Relaxed structures: MgCdZn2O4

A uniaxial stress strained MgCdZn2O4 along [010]. Positive strain is tensile. Indices refer to the conventional cell of the ordered crystal (Cm). On the hexagonal axes of the simpler crystal in which Mg and Cd aren't told apart, [010] is of the type <11-20>. The atoms and the rest of the lattice relaxed, so that the only stress is the imposed one.

MgCdZn2O4 (Cm), -3% uniaxial strain along [010], relaxed in PBEsol (VASP):
{"group": "Cm", "cell": {"a": 12.262, "b": 3.226, "c": 5.859, "beta": 118.28}, "sites": [["Cd", "2a", 0.2554, 0, 0.5902], ["Mg", "2a", 0.2494, 0.5, 0.0857], ["O", "2a", 0.177, 0.5, 0.3167], ["O", "2a", 0.1911, 0, 0.8738], ["O", "2a", 0.4368, 0.5, 0.2794], ["O", "2a", 0.4567, 0, 0.7914], ["Zn", "2a", 0.0084, 0, 0.6688], ["Zn", "2a", 0.4973, 0, 0.166]]}

MgCdZn2O4 (Cm), -1.5% uniaxial strain along [010], relaxed in PBEsol (VASP):
{"group": "Cm", "cell": {"a": 12.201, "b": 3.276, "c": 5.823, "beta": 118.19}, "sites": [["Cd", "2a", 0.2549, 0, 0.588], ["Mg", "2a", 0.2487, 0.5, 0.0841], ["O", "2a", 0.1773, 0.5, 0.3194], ["O", "2a", 0.1918, 0, 0.8768], ["O", "2a", 0.4371, 0.5, 0.2779], ["O", "2a", 0.4574, 0, 0.7899], ["Zn", "2a", 0.0082, 0, 0.6696], ["Zn", "2a", 0.4965, 0, 0.1663]]}

MgCdZn2O4 (Cm), +1.5% uniaxial strain along [010], relaxed in PBEsol (VASP):
{"group": "Cm", "cell": {"a": 12.066, "b": 3.376, "c": 5.747, "beta": 118.0}, "sites": [["Cd", "2a", 0.2541, 0, 0.5834], ["Mg", "2a", 0.2472, 0.5, 0.0808], ["O", "2a", 0.178, 0.5, 0.3253], ["O", "2a", 0.1933, 0, 0.8829], ["O", "2a", 0.4376, 0.5, 0.2746], ["O", "2a", 0.4591, 0, 0.7872], ["Zn", "2a", 0.0077, 0, 0.6708], ["Zn", "2a", 0.4949, 0, 0.167]]}

MgCdZn2O4 (Cm), +3% uniaxial strain along [010], relaxed in PBEsol (VASP):
{"group": "Cm", "cell": {"a": 11.993, "b": 3.426, "c": 5.708, "beta": 117.9}, "sites": [["Cd", "2a", 0.2536, 0, 0.581], ["Mg", "2a", 0.2464, 0.5, 0.079], ["O", "2a", 0.1783, 0.5, 0.3287], ["O", "2a", 0.1942, 0, 0.8863], ["O", "2a", 0.4378, 0.5, 0.2728], ["O", "2a", 0.4601, 0, 0.7858], ["Zn", "2a", 0.0075, 0, 0.6713], ["Zn", "2a", 0.494, 0, 0.1671]]}

MgCdZn2O4 (Cm), +3% uniaxial strain along [010], other dimensions held, relaxed in PBEsol (VASP):
{"group": "Cm", "cell": {"a": 12.136, "b": 3.426, "c": 5.785, "beta": 118.09}, "sites": [["Cd", "2a", 0.2528, 0, 0.5824], ["Mg", "2a", 0.2472, 0.5, 0.0804], ["O", "2a", 0.1789, 0.5, 0.3271], ["O", "2a", 0.1933, 0, 0.8839], ["O", "2a", 0.4385, 0.5, 0.2741], ["O", "2a", 0.4587, 0, 0.7859], ["Zn", "2a", 0.0072, 0, 0.6713], ["Zn", "2a", 0.4955, 0, 0.1669]]}
